Relaxed structures: Sc6As2Te3Se

One point defect at a time was put into Sc6As2Te3Se: Sc vacancy (next to 2 As, 1 Se and 3 Te); Sc vacancy (next to 1 As, 2 Se and 3 Te); Se-on-As antisite. The perfect cell has 36 atoms. Its lattice was held, and the atoms relaxed.

Sc6As2Te3Se (C2/m), relaxed in r2SCAN:
{"group": "C2/m", "cell": {"a": 17.616, "b": 3.985, "c": 8.1, "beta": 104.59}, "sites": [["As", "4i", 0.1669, 0.5, 0.8338], ["Sc", "4i", 0.0107, 0.5, 0.7346], ["Sc", "4i", 0.1623, 0, 0.6095], ["Sc", "4i", 0.1756, 0, 0.063], ["Se", "2c", 0, 0, 0.5], ["Te", "2a", 0, 0, 0], ["Te", "4i", 0.1648, 0.5, 0.3342]]}

Sc6As2Te3Se (C2/m), relaxed in PBEsol:
{"group": "C2/m", "cell": {"a": 17.397, "b": 3.931, "c": 8.001, "beta": 104.76}, "sites": [["As", "4i", 0.167, 0.5, 0.8337], ["Sc", "4i", 0.01, 0.5, 0.7331], ["Sc", "4i", 0.1613, 0, 0.6072], ["Sc", "4i", 0.175, 0, 0.0633], ["Se", "2c", 0, 0, 0.5], ["Te", "2a", 0, 0, 0], ["Te", "4i", 0.1652, 0.5, 0.3337]]}

A neutral Sc vacancy (next to 2 As, 1 Se and 3 Te) in Sc6As2Te3Se (C2/m), 36-atom cell, relaxed in r2SCAN:
35
Lattice="2.0494 3.9848 -7.8364 -8.8081 -1.9924 -0.0099 -2.0494 7.9697 7.8364" pbc="T T T"
Sc 1.357 5.97 -5.776
Te -4.54 3.991 -5.231
Sc -1.669 3.962 -4.76
Se 0.983 3.992 -3.945
Se -7.772 5.969 -3.928
Sc -5.126 5.936 -3.054
Te -2.204 1.994 -2.63
Te -2.2 5.989 -2.616
Sc -8.089 0.015 -2.095
Sc -8.029 3.971 -2.07
As -5.536 -0.014 -1.315
As -5.52 3.99 -1.293
As -5.522 7.975 -1.314
Sc -2.982 0.002 -0.537
Sc -2.97 3.988 -0.53
Sc -2.965 7.965 -0.495
Te -0.005 3.99 -0.009
Te -0.003 7.966 -0.01
Sc -5.866 1.962 0.475
Sc -5.862 6.015 0.544
Sc -5.877 9.951 0.542
As -3.276 1.985 1.291
As -3.274 5.978 1.309
As -3.267 9.968 1.295
Sc -0.707 5.977 2.071
Sc -0.686 9.967 2.072
Te -6.585 3.976 2.626
Te -6.585 7.986 2.627
Sc -3.664 3.98 3.059
Sc -3.7 7.995 3.089
Se -1.023 7.972 3.911
Sc -7.183 6.014 4.763
Te -4.259 5.963 5.216
Sc -10.121 3.989 5.751
Te -2.063 7.968 7.816

A neutral Sc vacancy (next to 2 As, 1 Se and 3 Te) in Sc6As2Te3Se (C2/m), 36-atom cell, relaxed in PBEsol:
35
Lattice="2.0353 3.9306 -7.7379 -8.6986 -1.9653 0.003 -2.0353 7.8612 7.7379" pbc="T T T"
Sc 1.354 5.89 -5.696
Te -4.472 3.912 -5.134
Sc -1.619 3.912 -4.68
Se 1.019 3.935 -3.886
Se -7.668 5.888 -3.865
Sc -5.067 5.861 -3.019
Te -2.211 1.969 -2.596
Te -2.172 5.907 -2.573
Sc -8.004 0.011 -2.063
Sc -7.94 3.919 -2.038
As -5.461 0.019 -1.324
As -5.441 3.906 -1.291
As -5.453 7.869 -1.287
Sc -2.936 0.001 -0.526
Sc -2.919 3.933 -0.514
Sc -2.92 7.858 -0.487
Te -0.005 3.935 -0.007
Te -0.003 7.858 -0.01
Sc -5.804 1.93 0.494
Sc -5.8 5.924 0.54
Sc -5.813 9.832 0.531
As -3.239 1.956 1.283
As -3.24 5.897 1.298
As -3.233 9.834 1.283
Sc -0.677 9.83 2.049
Sc -0.696 5.896 2.054
Te -6.5 3.919 2.598
Te -6.504 7.896 2.607
Sc -3.612 3.925 3.041
Sc -3.648 7.884 3.067
Se -1.02 7.865 3.861
Sc -7.113 5.928 4.692
Te -4.221 5.881 5.158
Sc -10.014 3.935 5.681
Te -2.052 7.86 7.715

A neutral Sc vacancy (next to 1 As, 2 Se and 3 Te) in Sc6As2Te3Se (C2/m), 36-atom cell, relaxed in r2SCAN:
35
Lattice="2.0494 3.9848 -7.8364 -8.8081 -1.9924 -0.0099 -2.0494 7.9697 7.8364" pbc="T T T"
Sc 1.345 5.943 -5.769
Te -4.522 4.001 -5.222
Sc -1.577 3.949 -4.786
Se -7.787 2.024 -3.89
Sc -5.157 1.992 -3.111
Sc -5.155 5.974 -3.069
Te -2.22 1.997 -2.627
Te -2.216 5.974 -2.635
Sc -8.095 -0.029 -2.072
Sc -8.087 4.04 -2.009
Sc -8.106 7.939 -2.011
As -5.523 -0.006 -1.321
As -5.517 3.983 -1.31
As -5.518 7.978 -1.32
Sc -2.938 -0.023 -0.507
Sc -2.945 3.99 -0.505
Sc -2.938 7.986 -0.503
Te -8.801 1.983 -0.005
Te -8.813 6.009 0.031
Te -8.805 9.956 -0.01
Sc -5.84 1.993 0.48
Sc -5.883 5.996 0.5
Sc -5.903 9.942 0.496
As -3.263 1.981 1.293
As -3.282 5.987 1.292
As -3.276 9.964 1.282
Sc -0.714 6.005 2.039
Te -6.584 3.969 2.609
Te -6.586 7.971 2.604
Sc -3.69 8.004 3.037
Sc -3.657 3.986 3.053
Se -1.023 3.988 3.91
Se -1.039 7.928 3.943
Sc -7.213 5.983 4.727
Te -4.277 5.976 5.192

A neutral Sc vacancy (next to 1 As, 2 Se and 3 Te) in Sc6As2Te3Se (C2/m), 36-atom cell, relaxed in PBEsol:
35
Lattice="2.0353 3.9306 -7.7379 -8.6986 -1.9653 0.003 -2.0353 7.8612 7.7379" pbc="T T T"
Sc 1.346 5.87 -5.682
Te -4.451 3.946 -5.149
Sc -1.547 3.897 -4.707
Se -7.679 1.968 -3.846
Sc -5.093 1.966 -3.069
Sc -5.097 5.894 -3.037
Te -2.195 1.968 -2.585
Te -2.192 5.889 -2.597
Sc -8.001 -0.036 -2.03
Sc -7.996 3.983 -1.988
As -5.45 -0.008 -1.293
As -5.449 3.93 -1.284
As -5.449 7.87 -1.294
Sc -2.889 -0.019 -0.501
Sc -2.899 3.935 -0.496
Sc -2.892 7.873 -0.502
Te -8.691 1.956 0.007
Te -8.694 9.8 0.027
Te -8.708 5.945 0.053
Sc -5.778 1.965 0.487
Sc -5.822 5.913 0.505
Sc -5.818 9.809 0.507
As -3.226 1.955 1.283
As -3.249 5.904 1.279
As -3.194 9.826 1.28
Sc -0.702 5.916 2.025
Te -6.5 3.915 2.582
Te -6.534 7.863 2.572
Sc -3.606 3.932 3.035
Sc -3.652 7.891 3.016
Se -1.017 3.937 3.863
Se -1.03 7.852 3.863
Sc -7.138 5.898 4.666
Te -4.239 5.898 5.13
Sc -10.046 3.912 5.741

A neutral Se-on-As antisite in Sc6As2Te3Se (C2/m), 36-atom cell, relaxed in r2SCAN:
36
Lattice="2.0494 3.9848 -7.8364 -8.8081 -1.9924 -0.0099 -2.0494 7.9697 7.8364" pbc="T T T"
Te 2.033 3.978 -7.831
Sc 1.32 5.977 -5.75
Te -4.525 3.979 -5.228
Sc -1.585 4.033 -4.762
Se -7.783 1.997 -3.925
Se 1.023 7.968 -3.914
Sc -5.168 1.989 -3.069
Sc -5.159 5.98 -3.068
Te -2.218 1.998 -2.645
Te -2.221 5.979 -2.623
Sc -8.073 -0.001 -2.097
Sc -8.077 3.975 -2.089
As -5.528 0.001 -1.31
As -5.528 3.986 -1.312
As -5.529 7.968 -1.309
Sc -2.976 0.049 -0.524
Sc -2.964 3.983 -0.496
Sc -2.977 7.925 -0.514
Te 0 3.982 0.002
Te -0.01 7.978 0.005
Sc -5.844 1.995 0.484
Sc -5.846 5.973 0.485
Sc -5.879 9.964 0.453
As -3.278 1.998 1.295
As -3.28 5.972 1.297
Se -3.277 9.962 1.298
Sc -0.73 5.981 2.085
Sc -0.69 9.958 2.131
Te -6.587 3.984 2.614
Te -6.566 7.976 2.609
Sc -3.65 3.987 3.056
Sc -3.631 7.918 3.085
Se -1.027 7.966 3.922
Sc -7.221 5.979 4.76
Te -4.279 5.971 5.232
Sc -10.124 3.994 5.74

A neutral Se-on-As antisite in Sc6As2Te3Se (C2/m), 36-atom cell, relaxed in PBEsol:
36
Lattice="2.0353 3.9306 -7.7379 -8.6986 -1.9653 0.003 -2.0353 7.8612 7.7379" pbc="T T T"
Sc 1.322 5.894 -5.668
Te -4.455 3.925 -5.155
Sc -1.547 3.964 -4.689
Se -7.68 1.969 -3.86
Se 1.017 7.86 -3.867
Sc -5.107 1.963 -3.037
Sc -5.101 5.897 -3.038
Te -2.196 1.969 -2.599
Te -2.198 5.896 -2.583
Sc -7.982 -0.001 -2.067
Sc -7.984 3.925 -2.061
As -5.458 0.001 -1.286
As -5.456 3.932 -1.286
As -5.458 7.859 -1.286
Sc -2.928 0.035 -0.506
Sc -2.917 3.929 -0.49
Sc -2.928 7.828 -0.5
Te 0 3.928 0.002
Te -0.008 7.87 0.004
Te -0.012 11.784 0.004
Sc -5.782 1.967 0.491
Sc -5.783 5.893 0.492
Sc -5.805 9.828 0.465
As -3.241 1.971 1.285
As -3.242 5.891 1.286
Se -3.242 9.827 1.284
Sc -0.715 5.899 2.069
Sc -0.692 9.825 2.105
Te -6.501 3.93 2.586
Te -6.487 7.867 2.582
Sc -3.598 3.933 3.04
Sc -3.581 7.826 3.056
Se -9.716 5.892 3.876
Sc -7.143 5.897 4.695
Te -4.239 5.893 5.169
Sc -10.016 3.936 5.669
